Relaxed structures: NbMoS4

In a sheet of NbMoS4, every Nb atom was replaced by V or Ta. Each began in the structure of NbMoS4, and the atoms and the in-plane lattice relaxed within its symmetry.

A sheet of VMoS4, relaxed in PBEsol (GPAW):
6
Lattice="5.4502 0 0 0 3.1385 0 0 0 16.053" pbc="T T F"
S 3.668 0 6.498
S 0.872 1.569 6.531
V 0.007 0 8.027
Mo 2.724 1.569 8.027
S 0.872 1.569 9.522
S 3.668 0 9.555

A sheet of VMoS4, held on the lattice of NbMoS4, relaxed in PBEsol (GPAW):
6
Lattice="5.6033 0 0 0 3.2333 0 0 0 16.1343" pbc="T T F"
S 3.766 0 6.573
S 0.899 1.617 6.597
V 0.012 0 8.065
Mo 2.797 1.617 8.065
S 0.899 1.617 9.534
S 3.766 0 9.558
